Trigonal ScGaSb2 from first principles

ScGaSb2 was modelled from GaN (P63mc) by making a 1 + 1 superlattice of Ga and Al (0001) planes, then replacing N by Sb, then replacing Al by Sc.

How was it computed?
The geometry is from PBEsol (VASP, 450 eV cutoff) under symmetry constraints. Single-point runs followed with G0W0@PBE (VASP). Values from the machine-learned potential PET-OMAD-S follow a separate relaxation.

Computing times, on virtual CPUs of a shared server
Method | k-points | One run
PBEsol (VASP) | 8×8×4 | not given
SCAN (VASP) | 8×8×4 | not given
HSE06 (PySCF) | 4×4×2 | 97 min on 1 CPU
G0W0@PBE (VASP) | 4×4×2 | not given
PET-OMAD-S | n/a | under 1 s on 1 CPU
One run is the wall time to compute the 4-atom cell from scratch, at fixed geometry with those k-points, plus any analysis of its bands, orbitals and charges, which differs between methods.

A machine-learned potential finds that this structure, once disturbed, distorts and gains at least 120 meV per atom. The G0W0@PBE gap is rough, as its k-mesh is coarse. In PBEsol, the conduction edge lies off the points of symmetry and was only roughly located, which at times puts the electron mass 10% or more off.

Where are the atoms?
The crystal is trigonal (P3m1). Its primitive cell in extended XYZ format, in Å:
4
Lattice="4.3962 0 0 -2.1981 3.8073 0 0 0 7.6081" pbc="T T T"
Sb 0 2.538 6.748
Sb 2.198 1.269 2.691
Sc 0 2.538 3.847
Ga 2.198 1.269 0.028

What does the calculation predict?
Property | Method and value
Band gap (eV) | PBEsol gives 0.47, G0W0@PBE gives 1.05
Formation energy (eV/atom) | PBEsol gives −0.179, PET-OMAD-S gives −0.201
Volume per atom (Å³) | PBEsol gives 31.84, PET-OMAD-S gives 31.44
Harmonic-mean electron mass (m_e) | PBEsol gives 0.459

In PBEsol the gap is indirect; the conduction edge is mainly Sc d and Ga s. In GPAW, PBEsol gives a harmonic-mean electron mass of 0.585 m_e. OptB88-vdW in the program Quantum ESPRESSO disagrees on the harmonic-mean electron mass, giving 0.063 m_e. All-electron PBE in the program FLEUR disagrees on the harmonic-mean electron mass, giving 0.608 m_e.

What is known of its stability?
At 0 K, PBEsol finds almost no stiffness against one strain, though PBEsol in the program GPAW finds no imaginary vibration at the zone centre.